Orthorhombic ScCrGe2 from first principles

ScCrGe2 was derived from YCrGe2 (Cmcm; itself made from NdFeGe2 by substitution) by replacing Y by Sc.

We optimised the atoms and lattice with plane-wave PBEsol in GPAW, keeping the symmetry. For comparison we relaxed it with the machine-learned potential PET-OMat-S.

Computing times, on virtual CPUs of a shared server
Method | k-points | One run
PBEsol (GPAW) | 8×8×8 | 4.3 min on 8 CPUs
PET-OMat-S | n/a | under 1 s on 1 CPU
One run is the wall time to compute the 8-atom cell from scratch, at fixed geometry with those k-points, plus any analysis of its bands, orbitals and charges, which differs between methods.

A machine-learned potential finds that this structure, once disturbed, distorts and gains at least 43 meV per atom. The density of states is a broadened average over interpolated bands, and can be 20% or more from the value at the Fermi level itself. Bulk ScCrGe2 was computed with parallel spins. At its relaxed geometry under PBEsol, one antiparallel start ends about 50 meV per magnetic atom higher, and no other order was tried.

The crystal is orthorhombic (Cmcm). Its primitive cell in fractional coordinates:
a, b, c = 4.02, 4.573, 7.878 Å; α, β, γ = 90°, 75.22°, 90°
Cr 0.2881 0.25 0.4238
Cr 0.7119 0.75 0.5762
Ge 0.45 0.25 0.1
Ge 0.55 0.75 0.9
Ge 0.7018 0.25 0.5964
Ge 0.2982 0.75 0.4036
Sc 0.0828 0.25 0.8344
Sc 0.9172 0.75 0.1656

At 0 K, PET-OMat-S finds it unstable against strain.

Method | Formation energy (eV/atom) | Spin moment per atom (μB) | Volume per atom (Å³) | Density of states at E_F (states/eV per atom)
PBEsol | n/a | 0.40 | 17.50 | 0.78
PET-OMat-S | −0.164 | n/a | 18.13 | n/a

It has no band gap in PBEsol, and the states at the Fermi level are mainly Cr d and Sc d.